Relaxed structures: In3AlN4

In In3AlN4, one In atom in 18 (site 1 of 6) was replaced by Zn, Sn or Pb. All runs used one cell of 48 atoms, in which the atoms and the lattice relaxed.

In3AlN4 (P3m1), relaxed in r2SCAN+rVV10:
{"group": "P3m1", "cell": {"a": 3.426, "c": 22.301}, "sites": [["Al", "1a", 0, 0, 0.6363], ["Al", "1b", "1/3", "2/3", 0.7425], ["In", "1a", 0, 0, 0.1223], ["In", "1a", 0, 0, 0.3843], ["In", "1a", 0, 0, 0.8602], ["In", "1b", "1/3", "2/3", 0.2533], ["In", "1b", "1/3", "2/3", 0.5155], ["In", "1b", "1/3", "2/3", 0.9913], ["N", "1a", 0, 0, 0.2189], ["N", "1a", 0, 0, 0.4809], ["N", "1a", 0, 0, 0.72], ["N", "1a", 0, 0, 0.9569], ["N", "1b", "1/3", "2/3", 0.0879], ["N", "1b", "1/3", "2/3", 0.3499], ["N", "1b", "1/3", "2/3", 0.6138], ["N", "1b", "1/3", "2/3", 0.8261]]}

Zn substituting for In (site 1 of 6) in In3AlN4 (P3m1), 1 in 18, spin-polarized, relaxed in r2SCAN:
{"group": "P31m", "cell": {"a": 5.918, "c": 22.323}, "sites": [["Al", "1a", 0, 0, 0.6363], ["Al", "2b", "1/3", "2/3", 0.6362], ["Al", "3c", 0, 0.6659, 0.7427], ["In", "1a", 0, 0, 0.3838], ["In", "1a", 0, 0, 0.8603], ["In", "2b", "1/3", "2/3", 0.1223], ["In", "2b", "1/3", "2/3", 0.3829], ["In", "2b", "1/3", "2/3", 0.8618], ["In", "3c", 0, 0.6662, 0.5151], ["In", "3c", 0, 0.6699, 0.9941], ["In", "3c", 0, 0.6721, 0.2514], ["N", "1a", 0, 0, 0.2137], ["N", "1a", 0, 0, 0.4805], ["N", "1a", 0, 0, 0.7202], ["N", "1a", 0, 0, 0.9565], ["N", "2b", "1/3", "2/3", 0.2185], ["N", "2b", "1/3", "2/3", 0.4799], ["N", "2b", "1/3", "2/3", 0.72], ["N", "2b", "1/3", "2/3", 0.9585], ["N", "3c", 0, 0.6655, 0.8264], ["N", "3c", 0, 0.6666, 0.6136], ["N", "3c", 0, 0.6676, 0.3484], ["N", "3c", 0, 0.6816, 0.09], ["Zn", "1a", 0, 0, 0.1228]]}

Zn substituting for In (site 1 of 6) in In3AlN4 (P3m1), 1 in 18, spin-polarized, relaxed in PBEsol:
{"group": "P31m", "cell": {"a": 5.907, "c": 22.279}, "sites": [["Al", "1a", 0, 0, 0.6359], ["Al", "2b", "1/3", "2/3", 0.6358], ["Al", "3c", 0, 0.666, 0.7425], ["In", "1a", 0, 0, 0.3838], ["In", "1a", 0, 0, 0.8607], ["In", "2b", "1/3", "2/3", 0.1223], ["In", "2b", "1/3", "2/3", 0.3828], ["In", "2b", "1/3", "2/3", 0.8621], ["In", "3c", 0, 0.6662, 0.515], ["In", "3c", 0, 0.6699, 0.9944], ["In", "3c", 0, 0.6722, 0.2514], ["N", "1a", 0, 0, 0.2135], ["N", "1a", 0, 0, 0.4804], ["N", "1a", 0, 0, 0.7202], ["N", "1a", 0, 0, 0.9567], ["N", "2b", "1/3", "2/3", 0.2185], ["N", "2b", "1/3", "2/3", 0.4798], ["N", "2b", "1/3", "2/3", 0.72], ["N", "2b", "1/3", "2/3", 0.9587], ["N", "3c", 0, 0.6655, 0.8267], ["N", "3c", 0, 0.6666, 0.6134], ["N", "3c", 0, 0.6676, 0.3484], ["N", "3c", 0, 0.6825, 0.0903], ["Zn", "1a", 0, 0, 0.1228]]}

Zn substituting for In (site 1 of 6) in In3AlN4 (P3m1), 1 in 18, spin-polarized, relaxed in r2SCAN+rVV10:
{"group": "P31m", "cell": {"a": 5.901, "c": 22.281}, "sites": [["Al", "1a", 0, 0, 0.6362], ["Al", "2b", "1/3", "2/3", 0.6361], ["Al", "3c", 0, 0.6659, 0.7427], ["In", "1a", 0, 0, 0.3839], ["In", "1a", 0, 0, 0.8605], ["In", "2b", "1/3", "2/3", 0.1224], ["In", "2b", "1/3", "2/3", 0.3829], ["In", "2b", "1/3", "2/3", 0.862], ["In", "3c", 0, 0.6661, 0.5151], ["In", "3c", 0, 0.67, 0.9942], ["In", "3c", 0, 0.6722, 0.2514], ["N", "1a", 0, 0, 0.2135], ["N", "1a", 0, 0, 0.4804], ["N", "1a", 0, 0, 0.7202], ["N", "1a", 0, 0, 0.9565], ["N", "2b", "1/3", "2/3", 0.2185], ["N", "2b", "1/3", "2/3", 0.4797], ["N", "2b", "1/3", "2/3", 0.72], ["N", "2b", "1/3", "2/3", 0.9586], ["N", "3c", 0, 0.6654, 0.8265], ["N", "3c", 0, 0.6666, 0.6135], ["N", "3c", 0, 0.6677, 0.3483], ["N", "3c", 0, 0.6819, 0.0901], ["Zn", "1a", 0, 0, 0.1229]]}

Sn substituting for In (site 1 of 6) in In3AlN4 (P3m1), 1 in 18, relaxed in r2SCAN:
{"group": "P31m", "cell": {"a": 5.949, "c": 22.39}, "sites": [["Al", "1a", 0, 0, 0.6366], ["Al", "2b", "1/3", "2/3", 0.6366], ["Al", "3c", 0, 0.6663, 0.7419], ["In", "1a", 0, 0, 0.3857], ["In", "1a", 0, 0, 0.8585], ["In", "2b", "1/3", "2/3", 0.1232], ["In", "2b", "1/3", "2/3", 0.3849], ["In", "2b", "1/3", "2/3", 0.8592], ["In", "3c", 0, 0.6661, 0.2542], ["In", "3c", 0, 0.6663, 0.5161], ["In", "3c", 0, 0.6679, 0.9897], ["N", "1a", 0, 0, 0.2154], ["N", "1a", 0, 0, 0.482], ["N", "1a", 0, 0, 0.7202], ["N", "1a", 0, 0, 0.9557], ["N", "2b", "1/3", "2/3", 0.2188], ["N", "2b", "1/3", "2/3", 0.4814], ["N", "2b", "1/3", "2/3", 0.7202], ["N", "2b", "1/3", "2/3", 0.9568], ["N", "3c", 0, 0.6661, 0.8257], ["N", "3c", 0, 0.6666, 0.6146], ["N", "3c", 0, 0.6678, 0.35], ["N", "3c", 0, 0.6764, 0.0883], ["Sn", "1a", 0, 0, 0.1223]]}

Sn substituting for In (site 1 of 6) in In3AlN4 (P3m1), 1 in 18, relaxed in PBEsol:
{"group": "P31m", "cell": {"a": 5.941, "c": 22.335}, "sites": [["Al", "1a", 0, 0, 0.6362], ["Al", "2b", "1/3", "2/3", 0.6362], ["Al", "3c", 0, 0.6663, 0.7417], ["In", "1a", 0, 0, 0.3856], ["In", "1a", 0, 0, 0.8587], ["In", "2b", "1/3", "2/3", 0.1233], ["In", "2b", "1/3", "2/3", 0.3849], ["In", "2b", "1/3", "2/3", 0.8594], ["In", "3c", 0, 0.666, 0.2543], ["In", "3c", 0, 0.6663, 0.516], ["In", "3c", 0, 0.6679, 0.9897], ["N", "1a", 0, 0, 0.2157], ["N", "1a", 0, 0, 0.4818], ["N", "1a", 0, 0, 0.7203], ["N", "1a", 0, 0, 0.956], ["N", "2b", "1/3", "2/3", 0.2189], ["N", "2b", "1/3", "2/3", 0.4813], ["N", "2b", "1/3", "2/3", 0.7202], ["N", "2b", "1/3", "2/3", 0.9571], ["N", "3c", 0, 0.6661, 0.826], ["N", "3c", 0, 0.6666, 0.6144], ["N", "3c", 0, 0.6678, 0.3499], ["N", "3c", 0, 0.6756, 0.0883], ["Sn", "1a", 0, 0, 0.1223]]}

Sn substituting for In (site 1 of 6) in In3AlN4 (P3m1), 1 in 18, relaxed in r2SCAN+rVV10:
{"group": "P31m", "cell": {"a": 5.933, "c": 22.347}, "sites": [["Al", "1a", 0, 0, 0.6365], ["Al", "2b", "1/3", "2/3", 0.6365], ["Al", "3c", 0, 0.6663, 0.7419], ["In", "1a", 0, 0, 0.3857], ["In", "1a", 0, 0, 0.8587], ["In", "2b", "1/3", "2/3", 0.1233], ["In", "2b", "1/3", "2/3", 0.3849], ["In", "2b", "1/3", "2/3", 0.8594], ["In", "3c", 0, 0.6661, 0.2543], ["In", "3c", 0, 0.6663, 0.5161], ["In", "3c", 0, 0.6679, 0.9898], ["N", "1a", 0, 0, 0.2154], ["N", "1a", 0, 0, 0.4819], ["N", "1a", 0, 0, 0.7203], ["N", "1a", 0, 0, 0.9557], ["N", "2b", "1/3", "2/3", 0.2187], ["N", "2b", "1/3", "2/3", 0.4813], ["N", "2b", "1/3", "2/3", 0.7202], ["N", "2b", "1/3", "2/3", 0.9568], ["N", "3c", 0, 0.6661, 0.8257], ["N", "3c", 0, 0.6666, 0.6145], ["N", "3c", 0, 0.6678, 0.3499], ["N", "3c", 0, 0.6763, 0.0882], ["Sn", "1a", 0, 0, 0.1223]]}

Pb substituting for In (site 1 of 6) in In3AlN4 (P3m1), 1 in 18, relaxed in r2SCAN:
{"group": "P31m", "cell": {"a": 5.961, "c": 22.452}, "sites": [["Al", "1a", 0, 0, 0.6365], ["Al", "2b", "1/3", "2/3", 0.6365], ["Al", "3c", 0, 0.667, 0.7416], ["In", "1a", 0, 0, 0.3853], ["In", "1a", 0, 0, 0.8586], ["In", "2b", "1/3", "2/3", 0.1232], ["In", "2b", "1/3", "2/3", 0.3864], ["In", "2b", "1/3", "2/3", 0.858], ["In", "3c", 0, 0.6624, 0.2557], ["In", "3c", 0, 0.6655, 0.9884], ["In", "3c", 0, 0.6673, 0.5164], ["N", "1a", 0, 0, 0.223], ["N", "1a", 0, 0, 0.4817], ["N", "1a", 0, 0, 0.7197], ["N", "1a", 0, 0, 0.9556], ["N", "2b", "1/3", "2/3", 0.2191], ["N", "2b", "1/3", "2/3", 0.4825], ["N", "2b", "1/3", "2/3", 0.7198], ["N", "2b", "1/3", "2/3", 0.9547], ["N", "3c", 0, 0.6594, 0.0858], ["N", "3c", 0, 0.6655, 0.3515], ["N", "3c", 0, 0.6668, 0.6144], ["N", "3c", 0, 0.6671, 0.825], ["Pb", "1a", 0, 0, 0.123]]}

Pb substituting for In (site 1 of 6) in In3AlN4 (P3m1), 1 in 18, relaxed in PBEsol:
{"group": "P31m", "cell": {"a": 5.953, "c": 22.398}, "sites": [["Al", "1a", 0, 0, 0.6361], ["Al", "2b", "1/3", "2/3", 0.636], ["Al", "3c", 0, 0.667, 0.7413], ["In", "1a", 0, 0, 0.3853], ["In", "1a", 0, 0, 0.8588], ["In", "2b", "1/3", "2/3", 0.1234], ["In", "2b", "1/3", "2/3", 0.3862], ["In", "2b", "1/3", "2/3", 0.8583], ["In", "3c", 0, 0.6626, 0.2556], ["In", "3c", 0, 0.6656, 0.9886], ["In", "3c", 0, 0.6672, 0.5163], ["N", "1a", 0, 0, 0.2227], ["N", "1a", 0, 0, 0.4817], ["N", "1a", 0, 0, 0.7197], ["N", "1a", 0, 0, 0.9559], ["N", "2b", "1/3", "2/3", 0.2193], ["N", "2b", "1/3", "2/3", 0.4824], ["N", "2b", "1/3", "2/3", 0.7198], ["N", "2b", "1/3", "2/3", 0.955], ["N", "3c", 0, 0.6595, 0.086], ["N", "3c", 0, 0.6656, 0.3515], ["N", "3c", 0, 0.6668, 0.6143], ["N", "3c", 0, 0.6671, 0.8252], ["Pb", "1a", 0, 0, 0.123]]}

Pb substituting for In (site 1 of 6) in In3AlN4 (P3m1), 1 in 18, relaxed in r2SCAN+rVV10:
{"group": "P31m", "cell": {"a": 5.945, "c": 22.409}, "sites": [["Al", "1a", 0, 0, 0.6364], ["Al", "2b", "1/3", "2/3", 0.6364], ["Al", "3c", 0, 0.667, 0.7416], ["In", "1a", 0, 0, 0.3852], ["In", "1a", 0, 0, 0.8588], ["In", "2b", "1/3", "2/3", 0.1233], ["In", "2b", "1/3", "2/3", 0.3863], ["In", "2b", "1/3", "2/3", 0.8582], ["In", "3c", 0, 0.6624, 0.2557], ["In", "3c", 0, 0.6656, 0.9885], ["In", "3c", 0, 0.6673, 0.5164], ["N", "1a", 0, 0, 0.2229], ["N", "1a", 0, 0, 0.4816], ["N", "1a", 0, 0, 0.7197], ["N", "1a", 0, 0, 0.9557], ["N", "2b", "1/3", "2/3", 0.2191], ["N", "2b", "1/3", "2/3", 0.4824], ["N", "2b", "1/3", "2/3", 0.7198], ["N", "2b", "1/3", "2/3", 0.9548], ["N", "3c", 0, 0.6596, 0.0858], ["N", "3c", 0, 0.6655, 0.3514], ["N", "3c", 0, 0.6668, 0.6143], ["N", "3c", 0, 0.6672, 0.825], ["Pb", "1a", 0, 0, 0.1231]]}
